Tetragonal IrRh3Co4Al8 from first principles

IrRh3Co4Al8 was derived from RhNiAl2 (Fm-3m) by replacing Ni by Co, then rearranging the Co and Rh atoms into a pattern of space group P4/mmm, then replacing 25% of the Rh by Ir in an ordered pattern.

How was it computed?
VASP relaxed the cell in r2SCAN, with PBE PAW potentials (Al, Co, Rh_pv, Ir), a 450 eV cutoff, Gaussian smearing of 0.1 eV. A copy was also relaxed with PBEsol (VASP) and the machine-learned potential MACE-MPA-0.

Computing times, on virtual CPUs of a shared Intel Xeon server
Method | k-points | One run
r2SCAN (VASP) | 6×6×6 | not given
PBEsol (VASP) | 6×6×6 | not given
MACE-MPA-0 | n/a | under 1 s on 1 CPU
PBEsol+DMFT (w2dynamics) | 6×6×6 | 13 min on 16 CPUs
One run is the wall time to compute the 16-atom cell from scratch, at fixed geometry with those k-points, plus any analysis of its bands, orbitals and charges, which differs between methods. DMFT's k-points and times are for primitive cells, which can have fewer atoms, and one run covers its bands and all the iterations of its loop.

r2SCAN tends to overstate a metal's moments. The spins were started parallel, and another order may lie lower.

Where are the atoms?
The crystal is tetragonal (P4/mmm). Its primitive cell in extended XYZ format, in Å:
16
Lattice="0 0 -5.8411 0 -5.8411 0 -5.8322 0 0" pbc="T T T"
Al -4.325 -4.377 -4.377
Al -1.507 -1.464 -4.377
Al -1.507 -4.377 -1.464
Al -4.325 -1.464 -1.464
Al -1.507 -1.464 -1.464
Al -4.325 -4.377 -1.464
Al -4.325 -1.464 -4.377
Al -1.507 -4.377 -4.377
Co 0 0 0
Co -2.916 -2.921 0
Co -2.916 0 -2.921
Co -2.916 -2.921 -2.921
Ir 0 -2.921 -2.921
Rh 0 0 -2.921
Rh 0 -2.921 0
Rh -2.916 0 0

What does the calculation predict?
Property | Method and value
Formation energy (eV/atom) | PBEsol gives −0.819, MACE-MPA-0 gives −0.812
Spin moment per atom (μB) | PBEsol gives 0.03
Volume per atom (Å³) | PBEsol gives 12.31, MACE-MPA-0 gives 12.68
Bulk modulus (GPa) | MACE-MPA-0 gives 202

Dynamical mean-field theory (PBEsol+DMFT in w2dynamics; U = 7.3 eV and J = 0.88 eV on Co d; U = 4.5 eV and J = 0.67 eV on Rh d) describes the paramagnet at 600 K. Such results depend on U and J. The paramagnet is a Fermi liquid. It has a mass enhancement of 1.4 and no large unscreened d moment.

What is known of its stability?
At 0 K, MACE-MPA-0 finds no imaginary vibration at the zone centre.